Relaxed structures: Co3Ge2

Films of Co3Ge2 with (11-20) faces were cut to different thicknesses. Each has the bulk's composition, and bare surfaces. The in-plane lattice was held at the bulk's, and all atoms relaxed.

Co3Ge2 (P-6m2), spin-polarized, relaxed in PBEsol (GPAW):
{"group": "P-6m2", "cell": {"a": 3.883, "c": 4.803}, "sites": [["Co", "1b", 0, 0, 0.5], ["Co", "2i", "2/3", "1/3", 0.2423], ["Ge", "1a", 0, 0, 0], ["Ge", "1d", "1/3", "2/3", 0.5]]}

The (11-20) surface of Co3Ge2 (P-6m2), 3.9 Å film, spin-polarized, relaxed in PBEsol (GPAW):
10
Lattice="4.8026 0 0 0 6.7259 0 0 0 14.9413" pbc="T T F"
Ge 2.401 0.921 6.297
Co 2.401 3.43 6.388
Ge 0 3.578 6.455
Co 1.208 5.564 6.883
Co 3.595 5.564 6.883
Co 1.208 2.201 8.059
Co 3.595 2.201 8.059
Ge 0 0.215 8.486
Co 2.401 0.067 8.553
Ge 2.401 4.284 8.644

The (11-20) surface of Co3Ge2 (P-6m2), 5.8 Å film, spin-polarized, relaxed in PBEsol (GPAW):
15
Lattice="4.8026 0 0 0 6.7259 0 0 0 16.8827" pbc="T T F"
Ge 2.401 1.014 6.304
Co 2.401 3.34 6.443
Ge 0 3.477 6.623
Co 1.19 5.597 6.666
Co 3.613 5.597 6.666
Ge 0 0.085 8.441
Co 2.401 0.06 8.441
Co 1.184 2.232 8.441
Co 3.619 2.232 8.441
Ge 2.401 4.422 8.441
Co 1.19 5.597 10.217
Co 3.613 5.597 10.217
Ge 0 3.477 10.259
Co 2.401 3.34 10.439
Ge 2.401 1.014 10.579

The (11-20) surface of Co3Ge2 (P-6m2), 7.8 Å film, spin-polarized, relaxed in PBEsol (GPAW):
20
Lattice="4.8026 0 0 0 6.7259 0 0 0 18.824" pbc="T T F"
Ge 2.401 1.019 6.361
Co 2.401 3.362 6.415
Ge 0 3.502 6.604
Co 1.183 5.604 6.666
Co 3.62 5.604 6.666
Co 1.177 2.229 8.365
Co 3.626 2.229 8.365
Ge 2.401 4.455 8.422
Ge 0 0.009 8.54
Co 2.401 0.01 8.462
Ge 0 3.372 10.284
Ge 2.401 1.093 10.402
Co 2.401 3.373 10.362
Co 1.177 5.592 10.459
Co 3.626 5.592 10.459
Ge 0 0.139 12.22
Co 1.183 2.241 12.158
Co 3.62 2.241 12.158
Co 2.401 6.725 12.409
Ge 2.401 4.382 12.463
